Relaxed structures: RuO2

In RuO2, one Ru atom in 8 was replaced by Na or Zr. All runs used one cell of 24 atoms, in which the atoms and the lattice relaxed.

RuO2 (P42/mnm), relaxed in SOGGA (VASP):
{"group": "P4_2/mnm", "cell": {"a": 4.455, "c": 3.089}, "sites": [["O", "4g", 0.1938, 0.1938, 0.5], ["Ru", "2a", 0, 0, 0]]}

Na substituting for Ru in RuO2 (P42/mnm), 1 in 8, relaxed in r2SCAN (our DFT code):
{"group": "Immm", "cell": {"a": 6.403, "b": 6.509, "c": 12.266}, "sites": [["Na", "2a", 0, 0, 0], ["O", "4g", 0, 0.3283, 0], ["O", "4h", 0, 0.3062, 0.5], ["O", "8l", 0, 0.3001, 0.2457], ["O", "8m", 0.1919, 0, 0.3744], ["O", "8m", 0.2149, 0, 0.1418], ["Ru", "2c", 0, 0, 0.5], ["Ru", "4i", 0, 0, 0.2473], ["Ru", "4j", 0, 0.5, 0.1241], ["Ru", "4j", 0, 0.5, 0.3718]]}

Na substituting for Ru in RuO2 (P42/mnm), 1 in 8, relaxed in PBEsol (our DFT code):
{"group": "Immm", "cell": {"a": 6.398, "b": 6.502, "c": 12.191}, "sites": [["Na", "2a", 0, 0, 0], ["O", "4g", 0, 0.3295, 0], ["O", "4h", 0, 0.307, 0.5], ["O", "8l", 0, 0.2992, 0.2461], ["O", "8m", 0.1918, 0, 0.3745], ["O", "8m", 0.2145, 0, 0.1422], ["Ru", "2c", 0, 0, 0.5], ["Ru", "4i", 0, 0, 0.2475], ["Ru", "4j", 0, 0.5, 0.1249], ["Ru", "4j", 0, 0.5, 0.3713]]}

Na substituting for Ru in RuO2 (P42/mnm), 1 in 8, relaxed in SOGGA (VASP):
{"group": "Immm", "cell": {"a": 6.387, "b": 6.491, "c": 12.171}, "sites": [["Na", "2a", 0, 0, 0], ["O", "4g", 0, 0.3295, 0], ["O", "4h", 0, 0.307, 0.5], ["O", "8l", 0, 0.299, 0.2462], ["O", "8m", 0.192, 0, 0.3744], ["O", "8m", 0.2146, 0, 0.1423], ["Ru", "2c", 0, 0, 0.5], ["Ru", "4i", 0, 0, 0.2476], ["Ru", "4j", 0, 0.5, 0.1251], ["Ru", "4j", 0, 0.5, 0.3713]]}

Na substituting for Ru in RuO2 (P42/mnm), 1 in 8, relaxed in HSE06 (our DFT code):
{"group": "Immm", "cell": {"a": 6.328, "b": 6.437, "c": 12.332}, "sites": [["Na", "2a", 0, 0, 0], ["O", "4g", 0, 0.3228, 0], ["O", "4h", 0, 0.3027, 0.5], ["O", "8l", 0, 0.3037, 0.2473], ["O", "8m", 0.1942, 0, 0.3751], ["O", "8m", 0.2186, 0, 0.1435], ["Ru", "2c", 0, 0, 0.5], ["Ru", "4i", 0, 0, 0.2489], ["Ru", "4j", 0, 0.5, 0.1217], ["Ru", "4j", 0, 0.5, 0.3725]]}

Zr substituting for Ru in RuO2 (P42/mnm), 1 in 8, relaxed in r2SCAN (our DFT code):
{"group": "Immm", "cell": {"a": 6.434, "b": 6.434, "c": 12.42}, "sites": [["O", "4g", 0, 0.3168, 0], ["O", "4h", 0, 0.307, 0.5], ["O", "8l", 0, 0.3026, 0.2502], ["O", "8m", 0.1945, 0, 0.3758], ["O", "8m", 0.203, 0, 0.1317], ["Ru", "2c", 0, 0, 0.5], ["Ru", "4i", 0, 0, 0.252], ["Ru", "4j", 0, 0.5, 0.1275], ["Ru", "4j", 0, 0.5, 0.3733], ["Zr", "2a", 0, 0, 0]]}

Zr substituting for Ru in RuO2 (P42/mnm), 1 in 8, relaxed in PBEsol (our DFT code):
{"group": "Immm", "cell": {"a": 6.424, "b": 6.43, "c": 12.314}, "sites": [["O", "4e", 0.1817, 0.5, 0.5], ["O", "4f", 0.1919, 0.5, 0], ["O", "8l", 0, 0.1941, 0.3757], ["O", "8l", 0, 0.2034, 0.1317], ["O", "8m", 0.1988, 0.5, 0.2497], ["Ru", "2c", 0, 0, 0.5], ["Ru", "4i", 0, 0, 0.2514], ["Ru", "4j", 0, 0.5, 0.127], ["Ru", "4j", 0, 0.5, 0.3718], ["Zr", "2a", 0, 0, 0]]}

Zr substituting for Ru in RuO2 (P42/mnm), 1 in 8, relaxed in SOGGA (VASP):
{"group": "Immm", "cell": {"a": 6.411, "b": 6.417, "c": 12.295}, "sites": [["O", "4e", 0.1814, 0.5, 0.5], ["O", "4f", 0.1918, 0.5, 0], ["O", "8l", 0, 0.1942, 0.3757], ["O", "8l", 0, 0.2035, 0.1319], ["O", "8m", 0.1989, 0.5, 0.2497], ["Ru", "2c", 0, 0, 0.5], ["Ru", "4i", 0, 0, 0.2514], ["Ru", "4j", 0, 0.5, 0.1271], ["Ru", "4j", 0, 0.5, 0.3717], ["Zr", "2a", 0, 0, 0]]}

Zr substituting for Ru in RuO2 (P42/mnm), 1 in 8, relaxed in HSE06 (our DFT code):
{"group": "Immm", "cell": {"a": 6.376, "b": 6.384, "c": 12.445}, "sites": [["O", "4e", 0.185, 0.5, 0.5], ["O", "4f", 0.1976, 0.5, 0], ["O", "8l", 0, 0.1977, 0.3755], ["O", "8l", 0, 0.2041, 0.1303], ["O", "8m", 0.196, 0.5, 0.2498], ["Ru", "2c", 0, 0, 0.5], ["Ru", "4i", 0, 0, 0.2525], ["Ru", "4j", 0, 0.5, 0.128], ["Ru", "4j", 0, 0.5, 0.3739], ["Zr", "2a", 0, 0, 0]]}
